Crystal record: Ti2Ta3Mo3 (Pmm2)

Ti2Ta3Mo3 was derived from Ti2W3Mo3 (Pmm2; itself made from Mo by substitution) by replacing W by Ta.

Method
The geometry is from r2SCAN (VASP, 450 eV cutoff) under symmetry constraints. Values from PBE (Quantum ESPRESSO) and the machine-learned potential PET-OMAD-S follow a separate relaxation.

Computing times, on virtual CPUs of a shared server
Method | k-points | One run
r2SCAN (VASP) | 8×8×6 | not given
r2SCAN (GPAW) | 8×8×6 | 9.2 min on 8 CPUs
PBE (Quantum ESPRESSO) | 8×8×6 | not given
LAK (VASP) | 8×8×6 | not given
PET-OMAD-S | n/a | under 1 s on 1 CPU
One run is the wall time to compute the 8-atom cell from scratch, at fixed geometry with those k-points, plus any analysis of its bands, orbitals and charges, which differs between methods.

The density of states is a broadened average over interpolated bands, and can be 20% or more from the value at the Fermi level itself.

Structure
The crystal is orthorhombic (Pmm2). Its primitive cell in fractional coordinates:
a, b, c = 4.65, 4.446, 6.468 Å; α, β, γ = 90°, 90°, 90°
Ti 0 0 0.5013
Ti 0.5 0 0.2381
Mo 0.5 0.5 0.0009
Mo 0 0.5 0.7503
Mo 0 0.5 0.2476
Ta 0 0 0.0006
Ta 0.5 0 0.7621
Ta 0.5 0.5 0.4992

Properties
Property | Method and value
Formation energy (eV/atom) | r2SCAN gives −0.048, PBE gives −0.050, PET-OMAD-S gives −0.065
Volume per atom (Å³) | r2SCAN gives 16.71, PBE gives 16.80, PET-OMAD-S gives 16.24
Bulk modulus (GPa) | PET-OMAD-S gives 177
Density of states at E_F (states/eV per atom) | r2SCAN gives 1.17, PBE gives 1.28

It has no band gap in r2SCAN, and the states at the Fermi level are mainly Ti d, Ta d and Mo d.

Stability
At 0 K, PET-OMAD-S finds no imaginary vibration in a supercell of 64 atoms.